Relaxed structures from a DFT study of Sr on Ti's site in TiO2 (P42/mnm)

They can include metastable forms and reference structures, such as a clean host or a free molecule. Learned potentials proposed many of the starting structures, and made any amorphous part.

A periodic cell (O52SrTi25, charge -2), relaxed in r2SCAN:
78
Lattice="9.1927 0 -2.9531 0 4.5963 -8.8593 4.5963 9.1927 0" pbc="T T T"
Ti 6.862 6.877 -10.313
O 10.08 8.262 -10.303
O 8.26 10.052 -10.342
Ti 11.462 11.41 -10.343
O 10.09 12.872 -10.301
O 8.152 5.611 -9.896
Ti 4.598 4.641 -8.857
O 10.617 6.002 -8.85
O 1.663 6.094 -8.857
O 3.269 7.883 -8.855
Ti 4.661 9.198 -8.87
O 5.976 10.665 -8.855
O 7.753 12.441 -8.862
O 12.362 12.366 -8.864
Ti 9.189 4.567 -8.77
O 5.893 6.059 -8.803
O 7.739 7.859 -8.809
Ti 9.119 9.198 -8.839
O 10.538 10.567 -8.844
O 12.883 10.108 -7.478
O 5.479 3.708 -7.415
Ti 6.936 6.878 -7.358
Ti 11.448 6.891 -7.394
Ti 2.329 6.966 -7.374
O 5.521 8.325 -7.397
O 10.08 8.286 -7.373
O 3.703 10.093 -7.383
O 8.269 10.085 -7.374
Ti 11.476 11.489 -7.417
Ti 6.87 11.567 -7.364
O 3.708 5.501 -7.343
O 8.292 5.515 -7.287
O 0.96 3.637 -7.118
O 7.723 3.263 -5.96
O 10.492 10.64 -5.954
O 3.261 3.172 -5.871
Ti 9.19 4.541 -5.859
Ti 4.578 4.577 -5.92
O 5.999 5.99 -5.9
O 10.571 5.959 -5.922
O 3.227 7.806 -5.872
O 7.797 7.793 -5.893
Ti 4.62 9.195 -5.937
Ti 9.188 9.226 -5.906
O 6.046 10.557 -5.869
O 12.762 10.21 -4.862
Ti 6.864 2.307 -4.467
Ti 11.483 6.841 -4.452
O 5.521 8.277 -4.494
O 10.105 8.279 -4.464
Ti 2.31 2.248 -4.407
O 5.515 3.709 -4.424
O 10.093 3.652 -4.419
O 8.271 5.447 -4.399
O 3.705 5.497 -4.435
Ti 6.878 6.872 -4.441
O 8.323 10.078 -4.392
O 0.905 3.66 -4.348
O 6.097 1.317 -2.955
O 7.85 3.061 -2.952
O 3.251 3.217 -2.974
Ti 4.593 4.626 -2.978
O 10.527 5.904 -2.952
O 6.019 5.97 -2.976
O 12.233 7.609 -2.954
O 7.866 7.749 -2.978
O 3.187 7.757 -2.96
Ti 4.577 9.177 -3.034
Sr 9.03 0.188 -2.947
O 1.451 1.395 -2.944
Ti 9.16 4.585 -2.924
Ti 9.22 9.111 -2.948
O 5.561 8.238 -1.735
O 3.753 0.917 -1.525
Ti 2.371 2.337 -1.477
O 5.525 3.727 -1.485
O 3.709 5.497 -1.499
Ti 6.842 6.963 -1.481

A periodic cell (O52SrTi25), relaxed in r2SCAN:
78
Lattice="9.1927 0 -2.9531 0 4.5963 -8.8593 4.5963 9.1927 0" pbc="T T T"
Ti 6.836 6.96 -10.272
O 10.072 8.168 -10.32
O 8.274 10.039 -10.331
Ti 11.461 11.404 -10.299
O 10.123 12.862 -10.312
O 8.157 5.7 -9.788
Ti 4.618 4.673 -8.888
O 3.11 7.657 -8.864
Ti 4.595 9.207 -8.86
O 5.928 10.66 -8.891
O 7.823 12.386 -8.871
O 12.382 12.36 -8.878
Ti 9.227 4.627 -8.769
O 10.656 6.014 -8.815
O 5.897 6.064 -8.772
O 7.697 7.91 -8.788
Ti 9.162 9.151 -8.787
O 10.551 10.55 -8.834
O 12.885 10.118 -7.484
O 5.494 3.745 -7.423
O 3.642 5.481 -7.381
O 5.468 8.29 -7.406
O 10.09 8.274 -7.351
O 3.645 9.994 -7.382
O 8.278 10.076 -7.387
Ti 11.47 11.53 -7.422
Ti 6.823 11.642 -7.403
O 8.3 5.537 -7.253
Ti 6.926 6.869 -7.333
O 0.946 3.726 -7.195
Ti 11.441 6.874 -7.243
Ti 2.451 7.019 -7.168
O 7.698 3.294 -5.967
O 10.479 10.674 -5.955
O 3.265 3.188 -5.935
Ti 9.125 4.534 -5.853
Ti 4.587 4.584 -5.929
O 10.572 5.948 -5.883
O 5.978 6.008 -5.883
O 7.782 7.805 -5.864
Ti 4.728 9.244 -5.935
Ti 9.154 9.284 -5.903
O 6.037 10.59 -5.941
O 3.244 7.812 -5.807
O 12.764 10.299 -4.902
Ti 6.794 2.328 -4.463
O 5.523 8.297 -4.475
O 10.149 8.287 -4.475
Ti 2.312 2.327 -4.437
O 10.069 3.568 -4.398
O 0.909 3.697 -4.354
O 5.496 3.749 -4.4
O 8.249 5.421 -4.366
O 3.684 5.49 -4.429
Ti 11.416 6.833 -4.352
Ti 6.902 6.912 -4.425
O 8.344 10.091 -4.399
O 1.429 1.414 -3.11
Ti 4.519 9.256 -3.068
O 6.183 1.285 -2.964
O 3.226 3.187 -2.994
Ti 4.582 4.71 -2.958
O 7.882 7.742 -2.969
Ti 9.264 9.119 -2.964
Sr 8.758 0.307 -2.899
O 7.817 3.086 -2.925
Ti 9.217 4.48 -2.944
O 10.492 5.91 -2.93
O 5.915 6.115 -2.878
O 12.33 7.512 -2.931
O 3.271 7.738 -2.892
O 3.927 0.99 -1.595
Ti 2.395 2.265 -1.582
O 5.467 3.713 -1.481
O 3.615 5.397 -1.468
Ti 7.035 6.837 -1.452
O 5.806 8.671 -1.518
O 1.673 0.648 -0.776

A periodic cell (O52SrTi25, charge -2), relaxed in r2SCAN:
78
Lattice="9.1927 0 -2.9531 0 4.5963 -8.8593 4.5963 9.1927 0" pbc="T T T"
Ti 6.91 6.844 -10.354
O 8.269 10.05 -10.354
Ti 11.429 11.401 -10.376
O 10.084 8.271 -10.327
O 10.059 12.862 -10.317
O 8.205 5.576 -10.034
Ti 4.607 4.645 -8.888
O 10.618 6.008 -8.875
O 1.601 6.156 -8.886
O 3.274 7.875 -8.883
Ti 4.643 9.196 -8.918
Ti 9.174 9.161 -8.861
O 10.544 10.561 -8.86
O 5.963 10.686 -8.88
O 12.35 12.378 -8.888
O 7.723 12.45 -8.884
Sr 4.648 13.732 -8.881
Ti 9.179 4.569 -8.8
O 5.916 6.033 -8.846
O 7.763 7.831 -8.846
O 12.891 10.114 -7.491
O 5.475 3.698 -7.438
O 3.701 5.497 -7.37
Ti 2.345 6.921 -7.391
Ti 6.927 6.897 -7.394
O 5.522 8.324 -7.429
O 10.086 8.277 -7.394
O 3.708 10.11 -7.41
O 8.274 10.076 -7.404
Ti 6.913 11.521 -7.382
Ti 11.494 11.497 -7.437
O 8.288 5.505 -7.333
O 1.005 3.583 -7.037
O 7.74 3.235 -5.972
O 10.571 5.961 -5.956
Ti 4.623 9.205 -5.97
O 10.52 10.617 -5.966
O 3.287 3.151 -5.885
Ti 4.61 4.549 -5.93
Ti 9.18 4.559 -5.88
O 6.004 5.981 -5.938
O 3.222 7.814 -5.905
O 7.796 7.787 -5.929
Ti 9.194 9.221 -5.932
O 6.065 10.524 -5.88
O 12.806 10.169 -4.779
Ti 6.901 2.244 -4.478
O 5.521 3.697 -4.452
O 3.712 5.495 -4.461
Ti 2.297 6.877 -4.462
Ti 6.873 6.866 -4.476
Ti 11.475 6.85 -4.489
O 5.513 8.258 -4.535
O 10.088 8.276 -4.491
Ti 2.298 2.273 -4.431
O 0.908 3.664 -4.365
O 10.094 3.668 -4.447
O 8.279 5.449 -4.429
O 8.32 10.072 -4.417
Ti 4.608 9.191 -3.069
O 6.061 1.327 -2.972
O 1.443 1.402 -2.97
O 7.831 3.096 -2.977
O 3.25 3.212 -2.994
Ti 4.625 4.6 -3.002
O 6.044 5.931 -3.016
O 10.529 5.893 -2.976
O 12.162 7.648 -2.976
O 7.886 7.726 -3.02
O 3.177 7.767 -2.983
Ti 9.194 9.115 -2.988
Ti 9.17 4.566 -2.947
O 5.612 8.182 -1.868
O 3.725 0.905 -1.537
Ti 2.369 2.348 -1.497
O 5.532 3.721 -1.503
O 3.714 5.509 -1.526
Ti 6.897 6.911 -1.514

A periodic cell (O128SrTi63, charge -2), relaxed in r2SCAN:
192
Lattice="-9.1927 -9.1927 0 9.1927 -9.1927 0 0 -9.1927 11.8124" pbc="T T T"
Sr -0.187 -18.179 0.007
O -1.334 -15.274 0.001
O 3.244 -15.113 0.002
Ti 0.023 -13.791 0.004
Ti -4.64 -13.738 0.003
O -3.2 -12.383 0.002
O 1.414 -12.407 0.003
O 5.939 -12.431 0.005
O -1.393 -10.592 0.003
O 3.22 -10.601 0.003
O -6.036 -10.542 0.003
Ti -4.594 -9.185 0.003
Ti 0.007 -9.192 0.003
Ti 4.609 -9.222 0.003
O 6.087 -7.852 0.002
O -3.192 -7.79 0.002
O 1.406 -7.792 0.003
O -7.562 -7.685 0.003
O -1.394 -5.99 0.002
O 3.199 -5.987 0.003
Ti -4.589 -4.594 0.002
Ti 0.009 -4.596 0.004
O 1.36 -3.151 0.005
O -1.507 -1.61 0.004
Ti -2.323 -16.065 1.508
Ti 2.345 -16.048 1.487
O -3.709 -14.669 1.471
O 0.904 -14.693 1.496
O -5.5 -12.878 1.487
O -0.899 -12.899 1.456
O 3.701 -12.883 1.497
Ti -2.297 -11.488 1.477
Ti 2.312 -11.503 1.492
Ti 6.876 -11.542 1.488
Ti -6.945 -11.427 1.496
O -3.694 -10.099 1.469
O 0.911 -10.096 1.464
O 5.506 -10.091 1.498
O -5.452 -8.278 1.501
O -0.895 -8.289 1.467
O 3.713 -8.288 1.456
Ti -2.297 -6.884 1.478
Ti 2.309 -6.894 1.48
O -3.686 -5.499 1.49
O 0.915 -5.492 1.469
O -0.905 -3.727 1.499
O -8.236 -10.141 1.751
O -1.035 -17.344 1.934
Ti -4.595 -13.781 2.944
O 1.401 -12.389 2.949
O -1.391 -10.593 2.94
O 3.202 -10.587 2.95
Ti 0.01 -9.191 2.934
O 1.409 -7.793 2.941
O 1.437 -16.97 2.976
O -3.294 -16.92 3.013
O 3.227 -15.17 3.001
O -1.459 -15.084 3.013
Ti -0.027 -13.791 2.964
Ti 4.602 -13.788 2.966
O -7.766 -12.432 2.995
O -3.191 -12.389 2.953
O 5.985 -12.412 3.001
O -5.946 -10.611 2.995
O 7.789 -10.621 2.979
Ti -4.595 -9.2 2.962
Ti 4.608 -9.166 2.958
O -3.187 -7.796 2.952
O -1.389 -5.996 2.951
O 3.207 -5.994 2.953
Ti 0.025 -4.593 2.965
Ti 0.006 -18.387 3.051
O 3.703 -17.491 4.438
Ti 2.295 -16.091 4.435
O -3.706 -14.67 4.447
O 0.892 -14.692 4.43
O 5.504 -14.688 4.439
O -5.49 -12.887 4.439
O -0.877 -12.863 4.442
O 3.698 -12.884 4.435
O 8.306 -12.889 4.436
Ti -6.879 -11.498 4.449
Ti -2.295 -11.485 4.434
Ti 2.312 -11.495 4.422
Ti 6.903 -11.484 4.435
O -3.674 -10.085 4.441
O 0.911 -10.096 4.389
O 5.508 -10.08 4.43
O -0.897 -8.287 4.389
O 3.676 -8.308 4.444
Ti -2.298 -6.887 4.416
Ti 2.308 -6.891 4.438
O 0.9 -5.51 4.439
O 0.918 -19.293 4.535
Ti -2.291 -16.08 4.459
O -0.915 -17.464 4.559
Ti 0.006 -22.976 5.911
O -1.394 -19.786 5.925
Ti -4.591 -18.385 5.906
O -3.212 -16.971 5.928
O 1.406 -16.984 5.926
O 5.98 -16.971 5.889
O -5.99 -15.182 5.897
O -1.407 -15.165 5.927
O 3.202 -15.182 5.922
O 7.786 -15.165 5.89
Ti -4.589 -13.794 5.898
Ti 0.011 -13.784 5.91
Ti 4.603 -13.791 5.917
O -7.78 -12.404 5.925
O -3.195 -12.387 5.896
O 1.413 -12.404 5.894
O 5.997 -12.388 5.921
O -5.974 -10.598 5.926
O -1.395 -10.593 5.893
O 3.219 -10.599 5.894
Ti -4.593 -9.194 5.91
Ti 0.006 -9.191 5.862
O 1.407 -7.791 5.892
Ti 0.007 -18.387 5.958
O 0.918 -10.103 7.28
O -0.915 -8.271 7.258
O -0.878 -22.056 7.373
Ti -2.291 -20.688 7.383
Ti 2.313 -20.69 7.4
O -3.674 -19.277 7.376
O 0.91 -19.289 7.428
O -5.488 -17.492 7.381
O -0.897 -17.48 7.427
O 3.678 -17.5 7.374
Ti -6.895 -16.096 7.386
Ti -2.299 -16.08 7.399
Ti 2.308 -16.086 7.383
Ti 6.888 -16.075 7.356
O -8.3 -14.693 7.386
O -3.688 -14.689 7.379
O 0.9 -14.703 7.378
O 5.486 -14.672 7.37
O -5.494 -12.882 7.382
O -0.887 -12.889 7.382
O 3.702 -12.887 7.378
Ti -2.293 -11.489 7.379
Ti 2.31 -11.494 7.372
O -3.685 -10.08 7.387
O -7.757 -16.972 8.843
O 5.9 -16.92 8.805
O -5.967 -15.169 8.817
O 7.734 -15.086 8.805
Ti -4.592 -13.786 8.85
O -3.209 -12.413 8.819
O 1.427 -12.432 8.824
O -1.406 -10.621 8.841
O 3.246 -10.611 8.825
Ti -0.004 -9.192 8.761
Ti -0.013 -22.989 8.86
O -3.192 -21.583 8.864
O 1.401 -21.582 8.87
O -1.392 -19.786 8.877
O 3.202 -19.779 8.871
Ti -4.587 -18.405 8.853
Ti 0.005 -18.384 8.883
Ti 4.608 -18.36 8.859
O -3.186 -16.989 8.865
O 1.408 -16.987 8.878
O -1.388 -15.189 8.867
O 3.205 -15.187 8.866
Ti 0.022 -13.787 8.854
Ti 4.588 -13.775 8.874
O 8.158 -17.347 9.883
O 0.952 -10.142 10.066
O 0.903 -23.887 10.32
O 3.701 -22.075 10.321
Ti -2.293 -20.685 10.339
Ti 2.312 -20.692 10.334
O -3.694 -19.292 10.349
O 5.506 -19.284 10.321
O -5.451 -17.47 10.316
Ti -6.837 -16.06 10.332
Ti -2.298 -16.078 10.336
Ti 2.309 -16.089 10.341
Ti 6.872 -16.054 10.303
O -3.687 -14.692 10.326
O 0.914 -14.684 10.35
O 5.483 -14.669 10.345
O -0.904 -12.919 10.319
O 3.693 -12.878 10.33
Ti -2.314 -11.537 10.33
Ti 2.237 -11.426 10.326
O -0.899 -22.091 10.36
O 0.91 -19.289 10.353
O -0.895 -17.483 10.351
O 3.713 -17.481 10.362

A periodic cell (O128SrTi63), relaxed in r2SCAN:
192
Lattice="-9.1927 -9.1927 0 9.1927 -9.1927 0 0 -9.1927 11.8124" pbc="T T T"
O -1.342 -15.28 0.015
Ti 0.056 -13.834 0.005
O 5.905 -12.47 0.01
O -3.178 -12.384 0.015
O 1.428 -12.434 0.006
O -5.955 -10.557 0.021
O -1.36 -10.601 0.009
O 3.253 -10.632 0.008
Ti 4.614 -9.23 0.01
O -3.138 -7.804 0.016
O 1.423 -7.783 0.008
O 6.123 -7.85 0.017
O -1.364 -5.986 0.01
O 3.226 -5.975 0.006
Ti 0.04 -4.567 0.01
Ti -4.623 -13.717 0.056
Sr 8.737 -8.864 0.059
Ti -2.337 -15.996 1.547
O 0.909 -14.791 1.486
O -3.707 -14.64 1.481
O 3.674 -12.96 1.484
O -5.5 -12.86 1.494
O -0.86 -12.912 1.456
Ti -2.262 -11.49 1.491
Ti 2.325 -11.515 1.493
Ti 6.903 -11.542 1.484
Ti -6.978 -11.349 1.493
O -3.656 -10.081 1.479
O 0.936 -10.104 1.465
O 5.549 -10.089 1.493
O -5.486 -8.287 1.471
O -0.871 -8.296 1.47
O 3.732 -8.294 1.454
Ti -2.255 -6.883 1.488
Ti 2.332 -6.887 1.48
O -3.717 -5.544 1.477
O 0.949 -5.471 1.469
O -0.896 -3.736 1.504
Ti 2.466 -15.984 1.692
O -8.252 -10.053 1.673
O -1.019 -17.259 2.041
O 3.232 -10.609 2.941
Ti 0.022 -9.191 2.921
O 1.427 -7.79 2.926
O 3.233 -5.984 2.943
O 1.479 -16.978 2.989
O -3.294 -16.897 3.024
O -1.476 -15.035 3.033
Ti -0.008 -13.794 2.974
Ti -4.607 -13.729 2.977
Ti 4.689 -13.746 2.959
O -7.769 -12.385 2.982
O -3.169 -12.384 2.96
O 1.42 -12.405 2.953
O 6.005 -12.414 2.99
O -5.951 -10.584 2.987
O -1.362 -10.599 2.95
O 7.815 -10.621 2.964
Ti -4.566 -9.208 2.951
Ti 4.639 -9.166 2.959
O -3.184 -7.789 2.953
O -1.378 -5.991 2.954
Ti 0.057 -4.577 2.968
Ti 0.02 -18.37 3.058
O 3.249 -15.168 3.053
O 0.912 -14.706 4.44
O 5.506 -14.682 4.442
O -5.471 -12.862 4.45
O 3.712 -12.885 4.42
O 8.319 -12.884 4.432
Ti -2.272 -11.494 4.448
Ti 2.331 -11.493 4.423
O -3.663 -10.088 4.435
O 0.933 -10.097 4.388
O 5.542 -10.082 4.421
O -0.882 -8.289 4.388
O 3.695 -8.319 4.433
Ti -2.285 -6.887 4.418
Ti 2.337 -6.885 4.401
O 0.92 -5.502 4.43
O 0.944 -19.272 4.534
O 3.717 -17.494 4.454
Ti -2.272 -16.08 4.478
O -3.688 -14.649 4.453
O -0.845 -12.858 4.452
Ti -6.864 -11.476 4.457
Ti 6.947 -11.467 4.454
O -0.89 -17.459 4.588
Ti 2.278 -16.145 4.555
Ti 0.044 -9.194 5.831
O -1.364 -19.801 5.928
Ti -4.566 -18.382 5.902
O -3.186 -16.958 5.929
O 5.992 -16.968 5.894
O -5.96 -15.172 5.85
O -1.371 -15.155 5.935
O 3.212 -15.185 5.933
O 7.793 -15.158 5.891
Ti -9.162 -13.78 5.91
Ti -4.544 -13.794 5.906
Ti 0.049 -13.781 5.922
Ti 4.59 -13.753 5.897
O -7.764 -12.391 5.92
O -3.162 -12.374 5.926
O 1.435 -12.387 5.907
O 6.009 -12.386 5.916
O -5.949 -10.605 5.94
O -1.371 -10.584 5.899
O 3.233 -10.593 5.902
Ti -4.572 -9.195 5.911
O 1.425 -7.792 5.852
Ti 0.009 -18.412 5.97
O 1.415 -16.985 5.978
Ti -6.862 -16.098 7.308
O 0.923 -10.075 7.298
O -0.911 -8.259 7.253
O -0.857 -22.061 7.378
Ti -2.276 -20.707 7.403
Ti 2.332 -20.703 7.409
O -3.628 -19.284 7.355
O 0.937 -19.296 7.441
O -5.44 -17.49 7.366
O -0.863 -17.485 7.433
O 3.693 -17.506 7.387
Ti -2.251 -16.076 7.407
Ti 6.881 -16.046 7.351
O -8.272 -14.681 7.367
O -3.671 -14.695 7.388
O 0.952 -14.657 7.419
O 5.483 -14.654 7.363
O -5.485 -12.907 7.4
O -0.862 -12.873 7.388
O 3.683 -12.882 7.399
Ti -2.241 -11.453 7.396
Ti 2.297 -11.435 7.385
O -3.64 -10.068 7.407
Ti 2.337 -16.064 7.451
O -7.77 -16.962 8.691
Ti -0.068 -9.098 8.723
Ti -4.513 -18.393 8.843
O 5.893 -16.895 8.812
O -5.958 -15.215 8.792
O 7.719 -15.059 8.794
Ti -4.556 -13.784 8.845
Ti 4.62 -13.768 8.835
O -3.194 -12.415 8.822
O 3.27 -10.58 8.831
Ti 0 -23.021 8.855
O -3.174 -21.589 8.87
O 1.418 -21.6 8.879
O -1.364 -19.798 8.883
O 3.235 -19.804 8.886
Ti 0.031 -18.396 8.884
Ti 4.612 -18.361 8.863
O -3.102 -17.002 8.851
O 1.429 -16.977 8.894
O -1.359 -15.168 8.877
O 3.241 -15.184 8.889
Ti 0.031 -13.741 8.878
O 1.359 -12.251 8.921
O -1.317 -10.626 8.899
O 8.158 -17.27 9.845
Ti -6.811 -16.11 10.196
O 0.9 -23.982 10.327
O 3.68 -22.148 10.334
Ti 2.316 -20.714 10.338
O -3.653 -19.314 10.349
O 5.545 -19.283 10.328
O -5.273 -17.407 10.266
Ti -2.25 -16.077 10.344
Ti 6.804 -16.008 10.308
O -3.707 -14.738 10.341
O 0.958 -14.646 10.349
O -0.921 -12.944 10.338
O 3.698 -12.844 10.335
O 1.197 -9.687 10.303
O -0.864 -22.116 10.366
Ti -2.251 -20.698 10.358
O 0.94 -19.296 10.361
O -0.863 -17.487 10.357
O 3.73 -17.488 10.374
Ti 2.322 -16.078 10.371
O 5.481 -14.638 10.352
Ti -2.348 -11.566 10.358
Ti 2.415 -11.465 10.355
O -7.544 -17.709 11.036
Ti 0.035 -18.395 11.811
Ti -4.535 -18.348 11.792
O -6.099 -15.32 11.806
Ti -4.629 -13.851 11.804
O 1.362 -12.276 11.79
O -1.459 -10.857 11.81

A periodic cell (O128SrTi63, charge -2), relaxed in r2SCAN:
192
Lattice="-9.1927 -9.1927 0 9.1927 -9.1927 0 0 -9.1927 11.8124" pbc="T T T"
Ti 0.011 -13.791 0.003
O 1.404 -12.395 0
O 7.596 -10.734 -0.001
O 3.205 -10.592 -0.001
Sr -9.132 -9.247 0.003
Ti 4.602 -9.207 -0.001
O 1.399 -7.788 -0.001
O 6.055 -7.84 0
O -5.937 -5.936 0
O 1.349 -3.123 0
Ti -2.267 -16.115 1.488
Ti 2.331 -16.053 1.49
O -3.692 -14.684 1.477
O 0.907 -14.667 1.496
O -5.487 -12.894 1.473
O -0.904 -12.891 1.462
O 3.694 -12.88 1.491
Ti -6.89 -11.479 1.5
Ti -2.299 -11.489 1.472
Ti 2.308 -11.496 1.484
Ti 6.845 -11.539 1.476
O -3.702 -10.093 1.457
O 0.904 -10.09 1.464
O 5.472 -10.1 1.498
O -5.485 -8.283 1.495
O -0.902 -8.286 1.464
O 3.703 -8.282 1.46
Ti -2.304 -6.879 1.478
Ti 2.302 -6.888 1.472
O -3.693 -5.497 1.492
O 0.906 -5.482 1.458
O -0.903 -3.698 1.493
O -0.98 -17.393 1.811
O -8.18 -10.199 1.865
Ti -4.588 -13.791 2.939
O -3.196 -12.386 2.948
O 1.396 -12.384 2.948
O -1.398 -10.588 2.937
O 3.195 -10.583 2.949
Ti 0.003 -9.187 2.933
O -3.195 -7.794 2.946
O 1.4 -7.787 2.937
O -1.394 -5.99 2.945
O 3.199 -5.99 2.949
Ti -0.009 -18.395 3.05
O 1.42 -16.959 2.97
O -3.26 -16.945 2.994
O 3.216 -15.162 2.994
O -1.434 -15.12 2.996
Ti -0.014 -13.792 2.961
Ti 4.593 -13.788 2.963
O -7.74 -12.465 3.002
O 5.973 -12.407 2.996
O -5.912 -10.638 3.001
O 7.77 -10.605 2.969
Ti -4.599 -9.215 2.957
Ti 4.61 -9.159 2.956
Ti 0.02 -4.586 2.956
O 3.695 -17.492 4.429
Ti -2.292 -16.072 4.445
Ti 2.294 -16.094 4.431
O -3.699 -14.679 4.437
O 0.892 -14.687 4.432
O 5.498 -14.689 4.433
O -5.483 -12.895 4.44
O -0.889 -12.865 4.438
O 3.693 -12.883 4.435
O 8.303 -12.88 4.429
Ti -2.297 -11.488 4.427
Ti 2.312 -11.486 4.415
Ti 6.899 -11.479 4.427
O -3.673 -10.076 4.437
O 0.904 -10.092 4.391
O 5.497 -10.079 4.429
O -0.903 -8.284 4.39
O 3.678 -8.298 4.437
Ti -2.31 -6.887 4.413
Ti 2.299 -6.887 4.43
O 0.889 -5.513 4.436
O 0.919 -19.298 4.54
O -0.913 -17.466 4.533
Ti -6.887 -11.504 4.451
Ti 0.001 -22.977 5.906
O -1.401 -19.783 5.919
Ti -4.596 -18.38 5.903
Ti 4.596 -18.381 5.905
O -3.213 -16.971 5.918
O 1.402 -16.981 5.92
O 5.98 -16.972 5.889
O -5.993 -15.183 5.894
O -1.408 -15.167 5.92
O 3.199 -15.184 5.917
O 7.783 -15.167 5.889
Ti -4.594 -13.787 5.895
Ti 0 -13.785 5.904
Ti 4.595 -13.784 5.914
O -7.78 -12.405 5.922
O -3.196 -12.386 5.894
O 1.41 -12.405 5.89
O 5.996 -12.388 5.915
O -5.975 -10.599 5.923
O -1.4 -10.589 5.89
O 3.216 -10.6 5.891
Ti 0.001 -9.187 5.859
O 1.402 -7.787 5.89
Ti 0.002 -18.384 5.952
O 0.917 -10.106 7.271
O -0.914 -8.274 7.277
O -0.89 -22.059 7.374
Ti -2.296 -20.685 7.378
Ti 2.313 -20.683 7.397
O -3.674 -19.269 7.372
O 0.905 -19.286 7.42
O -5.499 -17.492 7.381
O -0.904 -17.477 7.419
O 3.678 -17.49 7.373
Ti -6.899 -16.09 7.381
Ti -2.311 -16.084 7.392
Ti 2.301 -16.081 7.379
Ti 6.89 -16.068 7.36
O -8.301 -14.687 7.379
O -3.691 -14.687 7.376
O 0.888 -14.706 7.372
O 5.491 -14.68 7.371
O -5.496 -12.882 7.375
O -0.89 -12.881 7.38
O 3.706 -12.895 7.371
Ti -2.297 -11.478 7.376
Ti 2.297 -11.501 7.359
O -3.694 -10.078 7.38
Ti -4.607 -18.415 8.847
O -7.773 -16.959 8.842
O 5.932 -16.945 8.816
O -5.975 -15.16 8.814
O 7.757 -15.122 8.815
Ti -4.593 -13.782 8.846
Ti 0.017 -13.782 8.846
O 1.449 -12.466 8.81
O -3.217 -12.404 8.816
O -1.422 -10.606 8.841
O 3.278 -10.638 8.81
Ti 0.007 -9.178 8.759
Ti -0.014 -22.984 8.857
O -3.198 -21.579 8.861
O 1.396 -21.578 8.863
O -1.4 -19.782 8.872
O 3.196 -19.775 8.863
Ti -0.002 -18.381 8.876
Ti 4.604 -18.356 8.853
O -3.195 -16.986 8.862
O 1.399 -16.98 8.873
O -1.394 -15.184 8.864
O 3.197 -15.184 8.861
Ti 4.598 -13.787 8.869
O 1.009 -10.2 9.947
O 8.21 -17.398 10.001
O 0.91 -23.859 10.316
O -0.905 -22.084 10.349
O 3.695 -22.073 10.319
Ti -2.298 -20.683 10.336
Ti 2.306 -20.689 10.331
O 0.903 -19.283 10.346
O 5.474 -19.29 10.313
O -5.483 -17.474 10.314
O -0.903 -17.479 10.347
O 3.703 -17.475 10.35
Ti -2.307 -16.074 10.324
Ti 2.301 -16.082 10.336
Ti 6.922 -16.114 10.314
Ti -6.847 -16.036 10.33
O -3.693 -14.689 10.317
O 5.498 -14.685 10.332
O -0.902 -12.889 10.316
O 3.703 -12.895 10.337
Ti -2.328 -11.515 10.316
Ti 2.292 -11.481 10.312
O -3.703 -19.286 10.352
O 0.905 -14.676 10.351
O 1.559 -25.991 11.81
O -1.351 -24.435 11.81
Ti -4.583 -22.99 11.81
Ti 4.596 -22.978 11.81
O -3.196 -21.582 11.811
O -1.398 -19.781 11.811
O -6.063 -19.726 11.811
Ti -4.599 -18.36 11.808
Ti 0.001 -18.381 11.811
O -3.207 -16.975 11.811
O -1.404 -15.171 11.81
O 3.201 -15.183 11.811
Ti -0.009 -13.778 11.807
O -3.245 -12.451 11.81

A periodic cell (O52SrTi25), relaxed in HSE06:
78
Lattice="9.1927 0 -2.9531 0 4.5963 -8.8593 4.5963 9.1927 0" pbc="T T T"
Ti 6.86 6.966 -10.268
O 10.071 8.176 -10.313
O 8.282 10.04 -10.32
Ti 11.458 11.388 -10.301
O 10.109 12.861 -10.309
O 8.17 5.694 -9.793
Ti 4.637 4.68 -8.88
O 3.077 7.632 -8.86
Ti 4.633 9.249 -8.864
O 5.94 10.671 -8.889
O 7.809 12.386 -8.87
O 12.359 12.351 -8.878
Ti 9.233 4.655 -8.764
O 10.665 6.024 -8.807
O 5.909 6.06 -8.774
O 7.702 7.893 -8.779
Ti 9.16 9.141 -8.767
O 10.552 10.55 -8.833
O 12.889 10.112 -7.491
O 5.488 3.747 -7.415
O 3.658 5.482 -7.37
O 5.467 8.303 -7.409
O 3.665 10.008 -7.391
O 8.297 10.06 -7.381
Ti 11.468 11.536 -7.434
Ti 6.815 11.674 -7.397
Ti 6.926 6.86 -7.32
O 10.087 8.276 -7.35
O 0.948 3.725 -7.172
O 8.294 5.529 -7.249
Ti 11.44 6.87 -7.231
Ti 2.461 7.032 -7.152
O 7.696 3.28 -5.97
O 10.485 10.671 -5.95
O 3.256 3.197 -5.935
Ti 4.574 4.578 -5.926
O 5.983 6.011 -5.88
O 10.579 5.952 -5.896
O 7.769 7.795 -5.863
Ti 4.751 9.253 -5.945
Ti 9.152 9.298 -5.894
O 6.044 10.596 -5.945
Ti 9.1 4.525 -5.848
O 3.244 7.814 -5.82
O 12.755 10.29 -4.919
Ti 6.788 2.32 -4.461
O 5.515 8.301 -4.488
O 10.135 8.281 -4.464
Ti 2.294 2.338 -4.423
O 10.055 3.576 -4.397
O 0.895 3.712 -4.354
O 5.493 3.739 -4.404
O 8.262 5.415 -4.372
O 3.701 5.485 -4.414
Ti 6.891 6.921 -4.427
O 8.348 10.081 -4.4
Ti 11.398 6.827 -4.35
O 1.422 1.435 -3.131
Ti 4.499 9.269 -3.085
O 6.174 1.297 -2.964
O 3.222 3.17 -2.988
Ti 9.227 4.469 -2.951
Ti 4.604 4.709 -2.956
O 7.872 7.735 -2.973
Ti 9.264 9.12 -2.957
Sr 8.76 0.271 -2.909
O 7.812 3.085 -2.921
O 10.495 5.891 -2.93
O 5.94 6.099 -2.88
O 12.289 7.508 -2.936
O 3.253 7.739 -2.897
O 3.922 0.965 -1.589
Ti 2.405 2.262 -1.579
O 5.476 3.713 -1.465
O 3.639 5.398 -1.472
Ti 7.074 6.824 -1.458
O 5.804 8.708 -1.548
O 1.641 0.66 -0.828
